Relaxed structures: Si3N4

In Si3N4, one Si atom in 12 was replaced by B or Al. All runs used one cell of 28 atoms, in which the atoms and the lattice relaxed.

B substituting for Si in Si3N4 (I-43d), 1 in 12, spin-polarized, relaxed in PBEsol (Quantum ESPRESSO):
{"group": "P-4", "cell": {"a": 6.408, "c": 6.388}, "sites": [["B", "1d", 0.5, 0.5, 0.5], ["N", "4h", 0.0277, 0.718, 0.4047], ["N", "4h", 0.0285, 0.7776, 0.8411], ["N", "4h", 0.2195, 0.4708, 0.0902], ["N", "4h", 0.2977, 0.4709, 0.6445], ["Si", "1a", 0, 0, 0], ["Si", "2g", 0, 0.5, 0.2463], ["Si", "4h", 0.1348, 0.2544, 0.6217], ["Si", "4h", 0.2542, 0.6227, 0.8659]]}
